Relaxed structures: MoCr2Si6

One point defect at a time was put into MoCr2Si6: Cr vacancy; Mo vacancy; Cr-on-Mo antisite. The perfect cell has 36 atoms. Its lattice was held, and the atoms relaxed.

A neutral Cr vacancy in MoCr2Si6 (C222), 36-atom cell, relaxed in PBEsol (GPAW):
{"group": "C2", "cell": {"a": 8.943, "b": 12.812, "c": 8.906, "beta": 120.14}, "sites": [["Cr", "2a", 0, 0.9184, 0], ["Cr", "2b", 0, 0.4167, 0.5], ["Cr", "2b", 0, 0.9175, 0.5], ["Cr", "4c", 0.2477, 0.584, 0.9961], ["Cr", "4c", 0.2495, 0.5831, 0.4982], ["Mo", "4c", 0.0019, 0.7491, 0.7505], ["Mo", "4c", 0.0032, 0.2494, 0.7512], ["Si", "4c", 0.0792, 0.5759, 0.1593], ["Si", "4c", 0.0845, 0.0821, 0.6642], ["Si", "4c", 0.0851, 0.5798, 0.6654], ["Si", "4c", 0.0875, 0.081, 0.1666], ["Si", "4c", 0.1616, 0.2537, 0.079], ["Si", "4c", 0.1652, 0.7495, 0.0842], ["Si", "4c", 0.1671, 0.7485, 0.5837], ["Si", "4c", 0.1681, 0.9197, 0.3347], ["Si", "4c", 0.1694, 0.2509, 0.5855], ["Si", "4c", 0.1704, 0.419, 0.8362], ["Si", "4c", 0.1722, 0.4171, 0.3329], ["Si", "4c", 0.1728, 0.9221, 0.833]]}

A neutral Mo vacancy in MoCr2Si6 (C222), 36-atom cell, relaxed in PBEsol (GPAW):
{"group": "F222", "cell": {"a": 8.943, "b": 12.812, "c": 15.404}, "sites": [["Cr", "16k", 0.1206, 0.1676, 0.3745], ["Cr", "16k", 0.1257, 0.169, 0.8759], ["Mo", "4a", 0, 0, 0], ["Mo", "8i", 0.25, 0.0009, 0.25], ["Si", "8g", 0, 0, 0.166], ["Si", "8g", 0, 0, 0.3369], ["Si", "16k", 0.1189, 0.1614, 0.5415], ["Si", "16k", 0.1205, 0.1691, 0.2074], ["Si", "16k", 0.123, 0.169, 0.7074], ["Si", "16k", 0.1282, 0.1718, 0.0406], ["Si", "16k", 0.2457, 0.0038, 0.42]]}

A neutral Cr-on-Mo antisite in MoCr2Si6 (C222), 36-atom cell, relaxed in PBEsol (GPAW):
{"group": "F222", "cell": {"a": 8.943, "b": 12.812, "c": 15.404}, "sites": [["Cr", "4b", 0, 0, 0.5], ["Cr", "16k", 0.124, 0.1673, 0.3756], ["Cr", "16k", 0.1259, 0.1674, 0.8753], ["Mo", "4a", 0, 0, 0], ["Mo", "8i", 0.25, 0.0006, 0.25], ["Si", "8g", 0, 0, 0.1667], ["Si", "8g", 0, 0, 0.3357], ["Si", "16k", 0.1217, 0.1693, 0.2075], ["Si", "16k", 0.1231, 0.1693, 0.7073], ["Si", "16k", 0.1243, 0.1665, 0.5417], ["Si", "16k", 0.1281, 0.17, 0.0417], ["Si", "16k", 0.2467, 0.0009, 0.4179]]}
